Relaxed structures: Ti6Co5Ir

A uniaxial stress strained Ti6Co5Ir along [010]. Positive strain is tensile. The atoms and the rest of the lattice relaxed, so that the only stress is the imposed one.

Ti6Co5Ir (Immm), spin-polarized, relaxed in PBEsol:
{"group": "Immm", "cell": {"a": 4.207, "b": 5.935, "c": 12.603}, "sites": [["Co", "2b", 0, 0.5, 0.5], ["Co", "4i", 0, 0, 0.1665], ["Co", "4j", 0, 0.5, 0.165], ["Ir", "2c", 0, 0, 0.5], ["Ti", "4g", 0, 0.2423, 0], ["Ti", "8l", 0, 0.2536, 0.33]]}

Ti6Co5Ir (Immm), spin-polarized, relaxed in HSE06:
{"group": "Immm", "cell": {"a": 4.285, "b": 6.067, "c": 12.872}, "sites": [["Co", "2b", 0, 0.5, 0.5], ["Co", "4i", 0, 0, 0.1657], ["Co", "4j", 0, 0.5, 0.1645], ["Ir", "2c", 0, 0, 0.5], ["Ti", "4g", 0, 0.2446, 0], ["Ti", "8l", 0, 0.2527, 0.3312]]}

Ti6Co5Ir (Immm), -2% uniaxial strain along [010], spin-polarized, relaxed in PBEsol:
{"group": "Immm", "cell": {"a": 4.237, "b": 5.816, "c": 12.692}, "sites": [["Co", "2b", 0, 0.5, 0.5], ["Co", "4i", 0, 0, 0.1657], ["Co", "4j", 0, 0.5, 0.1641], ["Ir", "2c", 0, 0, 0.5], ["Ti", "4g", 0, 0.2425, 0], ["Ti", "8l", 0, 0.2535, 0.3297]]}

Ti6Co5Ir (Immm), -2% uniaxial strain along [010], spin-polarized, relaxed in r2SCAN:
{"group": "Immm", "cell": {"a": 4.284, "b": 5.897, "c": 12.861}, "sites": [["Co", "2b", 0, 0.5, 0.5], ["Co", "4i", 0, 0, 0.1659], ["Co", "4j", 0, 0.5, 0.1652], ["Ir", "2c", 0, 0, 0.5], ["Ti", "4g", 0, 0.2435, 0], ["Ti", "8l", 0, 0.2531, 0.3305]]}

Ti6Co5Ir (Immm), -2% uniaxial strain along [010], spin-polarized, relaxed in HSE06:
{"group": "Immm", "cell": {"a": 4.309, "b": 5.943, "c": 12.946}, "sites": [["Co", "2b", 0, 0.5, 0.5], ["Co", "4i", 0, 0, 0.1657], ["Co", "4j", 0, 0.5, 0.1644], ["Ir", "2c", 0, 0, 0.5], ["Ti", "4g", 0, 0.2443, 0], ["Ti", "8l", 0, 0.2529, 0.331]]}

Ti6Co5Ir (Immm), -1% uniaxial strain along [010], spin-polarized, relaxed in PBEsol:
{"group": "Immm", "cell": {"a": 4.222, "b": 5.876, "c": 12.648}, "sites": [["Co", "2b", 0, 0.5, 0.5], ["Co", "4i", 0, 0, 0.1661], ["Co", "4j", 0, 0.5, 0.1646], ["Ir", "2c", 0, 0, 0.5], ["Ti", "4g", 0, 0.2424, 0], ["Ti", "8l", 0, 0.2535, 0.3299]]}

Ti6Co5Ir (Immm), -1% uniaxial strain along [010], spin-polarized, relaxed in r2SCAN:
{"group": "Immm", "cell": {"a": 4.271, "b": 5.957, "c": 12.825}, "sites": [["Co", "2b", 0, 0.5, 0.5], ["Co", "4i", 0, 0, 0.166], ["Co", "4j", 0, 0.5, 0.1653], ["Ir", "2c", 0, 0, 0.5], ["Ti", "4g", 0, 0.2435, 0], ["Ti", "8l", 0, 0.2531, 0.3306]]}

Ti6Co5Ir (Immm), -1% uniaxial strain along [010], spin-polarized, relaxed in HSE06:
{"group": "Immm", "cell": {"a": 4.298, "b": 6.004, "c": 12.908}, "sites": [["Co", "2b", 0, 0.5, 0.5], ["Co", "4i", 0, 0, 0.1657], ["Co", "4j", 0, 0.5, 0.1643], ["Ir", "2c", 0, 0, 0.5], ["Ti", "4g", 0, 0.2444, 0], ["Ti", "8l", 0, 0.2528, 0.3311]]}

Ti6Co5Ir (Immm), +1% uniaxial strain along [010], spin-polarized, relaxed in PBEsol:
{"group": "Immm", "cell": {"a": 4.191, "b": 5.994, "c": 12.555}, "sites": [["Co", "2b", 0, 0.5, 0.5], ["Co", "4i", 0, 0, 0.1668], ["Co", "4j", 0, 0.5, 0.1652], ["Ir", "2c", 0, 0, 0.5], ["Ti", "4g", 0, 0.2421, 0], ["Ti", "8l", 0, 0.2537, 0.3301]]}

Ti6Co5Ir (Immm), +1% uniaxial strain along [010], spin-polarized, relaxed in r2SCAN:
{"group": "Immm", "cell": {"a": 4.246, "b": 6.077, "c": 12.751}, "sites": [["Co", "2b", 0, 0.5, 0.5], ["Co", "4i", 0, 0, 0.1661], ["Co", "4j", 0, 0.5, 0.1654], ["Ir", "2c", 0, 0, 0.5], ["Ti", "4g", 0, 0.2435, 0], ["Ti", "8l", 0, 0.2531, 0.3307]]}

Ti6Co5Ir (Immm), +1% uniaxial strain along [010], spin-polarized, relaxed in HSE06:
{"group": "Immm", "cell": {"a": 4.275, "b": 6.125, "c": 12.842}, "sites": [["Co", "2b", 0, 0.5, 0.5], ["Co", "4i", 0, 0, 0.1657], ["Co", "4j", 0, 0.5, 0.1646], ["Ir", "2c", 0, 0, 0.5], ["Ti", "4g", 0, 0.2448, 0], ["Ti", "8l", 0, 0.2526, 0.3312]]}

Ti6Co5Ir (Immm), +2% uniaxial strain along [010], spin-polarized, relaxed in PBEsol:
{"group": "Immm", "cell": {"a": 4.173, "b": 6.054, "c": 12.5}, "sites": [["Co", "2b", 0, 0.5, 0.5], ["Co", "4i", 0, 0, 0.1671], ["Co", "4j", 0, 0.5, 0.1654], ["Ir", "2c", 0, 0, 0.5], ["Ti", "4g", 0, 0.2419, 0], ["Ti", "8l", 0, 0.2539, 0.3301]]}

Ti6Co5Ir (Immm), +2% uniaxial strain along [010], spin-polarized, relaxed in r2SCAN:
{"group": "Immm", "cell": {"a": 4.234, "b": 6.137, "c": 12.714}, "sites": [["Co", "2b", 0, 0.5, 0.5], ["Co", "4i", 0, 0, 0.1662], ["Co", "4j", 0, 0.5, 0.1655], ["Ir", "2c", 0, 0, 0.5], ["Ti", "4g", 0, 0.2434, 0], ["Ti", "8l", 0, 0.2531, 0.3307]]}

Ti6Co5Ir (Immm), +2% uniaxial strain along [010], spin-polarized, relaxed in HSE06:
{"group": "Immm", "cell": {"a": 4.263, "b": 6.186, "c": 12.809}, "sites": [["Co", "2b", 0, 0.5, 0.5], ["Co", "4i", 0, 0, 0.1655], ["Co", "4j", 0, 0.5, 0.1646], ["Ir", "2c", 0, 0, 0.5], ["Ti", "4g", 0, 0.2448, 0], ["Ti", "8l", 0, 0.2525, 0.3312]]}

Ti6Co5Ir (Immm), +2% uniaxial strain along [010], other dimensions held, spin-polarized, relaxed in PBEsol:
{"group": "Immm", "cell": {"a": 4.207, "b": 6.054, "c": 12.603}, "sites": [["Co", "2b", 0, 0.5, 0.5], ["Co", "4i", 0, 0, 0.1667], ["Co", "4j", 0, 0.5, 0.1655], ["Ir", "2c", 0, 0, 0.5], ["Ti", "4g", 0, 0.2424, 0], ["Ti", "8l", 0, 0.2536, 0.3303]]}

Ti6Co5Ir (Immm), +2% uniaxial strain along [010], other dimensions held, spin-polarized, relaxed in r2SCAN:
{"group": "Immm", "cell": {"a": 4.259, "b": 6.137, "c": 12.788}, "sites": [["Co", "2b", 0, 0.5, 0.5], ["Co", "4i", 0, 0, 0.1661], ["Co", "4j", 0, 0.5, 0.1656], ["Ir", "2c", 0, 0, 0.5], ["Ti", "4g", 0, 0.2437, 0], ["Ti", "8l", 0, 0.253, 0.3308]]}

Ti6Co5Ir (Immm), +2% uniaxial strain along [010], other dimensions held, spin-polarized, relaxed in HSE06:
{"group": "Immm", "cell": {"a": 4.284, "b": 6.186, "c": 12.878}, "sites": [["Co", "2b", 0, 0.5, 0.5], ["Co", "4i", 0, 0, 0.1656], ["Co", "4j", 0, 0.5, 0.1647], ["Ir", "2c", 0, 0, 0.5], ["Ti", "4g", 0, 0.2451, 0], ["Ti", "8l", 0, 0.2524, 0.3314]]}
